Cubic HfTiMoNi from first principles

This crystal was derived from HfTiMoCu (F-43m) by replacing Cu by Ni.

r2SCAN: meta-GGA DFT (our DFT code), gave the structure
HSE06: hybrid DFT (our DFT code), relaxed for itself

Computing times, on virtual CPUs of a shared Intel Xeon server
Method | k-points | One run
r2SCAN (our DFT code) | 10×10×10 | 57 s on 1 CPU
r2SCAN+rVV10 (our DFT code) | 10×10×10 | 35 s on 1 CPU
MS1 (VASP) | 10×10×10 | not given
HSE06 (our DFT code) | 8×8×8 | 75 s on 4 CPUs
One run is the wall time to compute the 4-atom cell from scratch, at fixed geometry with those k-points, plus any analysis of its bands, orbitals and charges, which differs between methods.

The properties listed below are for a state with no moment on Ni. The plasma energy is the unscreened one, from the bands' slopes on the Fermi surface, which was sampled on a fine grid of its own, and not on the k-mesh. It is not the plasmon's energy, which is shifted by transitions between bands. Among metals that have been measured, Drude fits to optical data mostly come within 10% of such values for simple and noble metals. They are up to about 40% lower for transition metals and their compounds, and lower still for strongly correlated ones. Spin-orbit coupling can matter with Hf: in tests on metals with 5d elements, it lowered the plasma energy by 5% typically and 17% at most. The resistivity is only the part that phonons cause in a perfect, ordered crystal, by the Boltzmann equation with harmonic phonons and no thermal expansion. In tests, half of 74 compounds measured 1.1 to 2 times r2SCAN's value, or 1.2 to 2.1 times PBEsol's, in part from their defects. A quarter measured more, carbides often several times as much, and a few about a third less than was computed. Spin-orbit coupling is left out, and can matter with Hf: in tests with Ta, W, Re, Ir and Pt, leaving it out put the resistivity 4 to 36% low. HSE06 tends to make a metal's bands too wide and its moments too large, so a GGA is often nearer to measurement.

The crystal is cubic (F-43m). Its primitive cell in extended XYZ format, in Å:
4
Lattice="0 3.151 3.151 3.151 0 3.151 3.151 3.151 0" pbc="T T T"
Ti 3.151 3.151 3.151
Ni 1.576 1.576 1.576
Mo 4.727 4.727 4.727
Hf 0 0 0

Formation energy (eV/atom): r2SCAN gives −0.234, HSE06 gives −0.197
Volume per atom (Å³): r2SCAN gives 15.64, HSE06 gives 15.62
Resistivity from phonons at 300 K (mean over directions), in μΩ cm: r2SCAN gives 13.2
Drude plasma energy (mean over directions), in eV: r2SCAN gives 3.31

It has no band gap in r2SCAN. It has none in HSE06 either.

At 0 K, r2SCAN finds no imaginary vibration in a supercell of 256 atoms.